Relaxed structures: CoSi

In CoSi, one Co atom in 16 was replaced by V or W. All runs used one cell of 32 atoms, in which the atoms and the lattice relaxed.

V substituting for Co in CoSi (Pm-3m), 1 in 16, spin-polarized, relaxed in r2SCAN:
{"group": "Fm-3m", "cell": {"a": 11.078}, "sites": [["Co", "4b", 0, 0, 0.5], ["Co", "8c", 0.25, 0.25, 0.25], ["Co", "24d", 0, 0.25, 0.25], ["Co", "24e", 0, 0, 0.2552], ["Si", "32f", 0.1246, 0.1246, 0.3754], ["Si", "32f", 0.1254, 0.1254, 0.1254], ["V", "4a", 0, 0, 0]]}

V substituting for Co in CoSi (Pm-3m), 1 in 16, spin-polarized, relaxed in PBEsol:
{"group": "Fm-3m", "cell": {"a": 11.051}, "sites": [["Co", "4b", 0, 0, 0.5], ["Co", "8c", 0.25, 0.25, 0.25], ["Co", "24d", 0, 0.25, 0.25], ["Co", "24e", 0, 0, 0.2545], ["Si", "32f", 0.1249, 0.1249, 0.3751], ["Si", "32f", 0.1262, 0.1262, 0.1262], ["V", "4a", 0, 0, 0]]}

V substituting for Co in CoSi (Pm-3m), 1 in 16, spin-polarized, relaxed in r2SCAN+rVV10:
{"group": "Fm-3m", "cell": {"a": 11.057}, "sites": [["Co", "4b", 0, 0, 0.5], ["Co", "8c", 0.25, 0.25, 0.25], ["Co", "24d", 0, 0.25, 0.25], ["Co", "24e", 0, 0, 0.2551], ["Si", "32f", 0.1247, 0.1247, 0.3753], ["Si", "32f", 0.1254, 0.1254, 0.1254], ["V", "4a", 0, 0, 0]]}

W substituting for Co in CoSi (Pm-3m), 1 in 16, spin-polarized, relaxed in r2SCAN:
{"group": "Fm-3m", "cell": {"a": 11.132}, "sites": [["Co", "4b", 0, 0, 0.5], ["Co", "8c", 0.25, 0.25, 0.25], ["Co", "24d", 0, 0.25, 0.25], ["Co", "24e", 0, 0, 0.2555], ["Si", "32f", 0.1242, 0.1242, 0.3758], ["Si", "32f", 0.1282, 0.1282, 0.1282], ["W", "4a", 0, 0, 0]]}

W substituting for Co in CoSi (Pm-3m), 1 in 16, spin-polarized, relaxed in PBEsol:
{"group": "Fm-3m", "cell": {"a": 11.1}, "sites": [["Co", "4b", 0, 0, 0.5], ["Co", "8c", 0.25, 0.25, 0.25], ["Co", "24d", 0, 0.25, 0.25], ["Co", "24e", 0, 0, 0.255], ["Si", "32f", 0.1245, 0.1245, 0.3755], ["Si", "32f", 0.1289, 0.1289, 0.1289], ["W", "4a", 0, 0, 0]]}

W substituting for Co in CoSi (Pm-3m), 1 in 16, spin-polarized, relaxed in r2SCAN+rVV10:
{"group": "Fm-3m", "cell": {"a": 11.11}, "sites": [["Co", "4b", 0, 0, 0.5], ["Co", "8c", 0.25, 0.25, 0.25], ["Co", "24d", 0, 0.25, 0.25], ["Co", "24e", 0, 0, 0.2555], ["Si", "32f", 0.1243, 0.1243, 0.3757], ["Si", "32f", 0.1282, 0.1282, 0.1282], ["W", "4a", 0, 0, 0]]}
